Crystal record: Ta3VSe10 (Amm2)

This crystal was derived from Ta3VO10 (Amm2; itself made from Ta2O5 by substitution) by replacing O by Se.

How was it computed?
VASP relaxed the cell in r2SCAN, with PBE PAW potentials (V_sv, Se, Ta_pv), a 520 eV cutoff, Gaussian smearing of 0.02 eV. A copy was also relaxed with PBEsol (Quantum ESPRESSO) and the machine-learned potential PET-MAD-S 1.6.

Computing times, on virtual CPUs of a shared server
Method | k-points | One run
r2SCAN (VASP) | 3×4×4 | not given
r2SCAN (GPAW) | 3×4×4 | 12 min on 8 CPUs
PBEsol (Quantum ESPRESSO) | 3×4×4 | not given
SCAN (GPAW) | 3×4×4 | 15 min on 8 CPUs
PET-MAD-S 1.6 | n/a | under 1 s on 1 CPU
One run is the wall time to compute the 14-atom cell from scratch, at fixed geometry with those k-points, plus any analysis of its bands, orbitals and charges, which differs between methods.

A machine-learned potential finds that this structure, once disturbed, distorts and gains at least 24 meV per atom.

Where are the atoms?
Orthorhombic, Amm2 (No. 38), with a = 8.680 Å, b = 8.726 Å, c = 11.858 Å
Se 2a (0, 0, 0.9957), 4c (0.205, 0, 0.3449), 4d (0, 0.288, 0.1602), 2b (1/2, 0, 0.5081), 4c (0.296, 0, 0.8243), 4e (1/2, 0.208, 0.1676)
V 2b (1/2, 0, 0.7045)
Ta 2a (0, 0, 0.2115), 2a (0, 0, 0.7902), 2b (1/2, 0, 0.2960)

Ta has 5 Se at 2.37 to 2.62 Å; V has 5 Se at 2.27 to 2.58 Å.

What does the calculation predict?
Property | r2SCAN | PBEsol | PET-MAD-S 1.6
Band gap (eV) | 0.43 | 0.16 | n/a
Formation energy (eV/atom) | −0.456 | −0.269 | n/a
Volume per atom (Å³) | 32.07 | 31.16 | 31.84
Harmonic-mean hole mass (m_e) | 0.71 | n/a | n/a

In r2SCAN the gap is indirect; the valence edge is mainly Se p; the conduction edge is mainly V d and Ta d.

What is known of its stability?
At 0 K, PET-MAD-S 1.6 finds it unstable, with imaginary vibration at the zone centre (down to 39i cm⁻¹).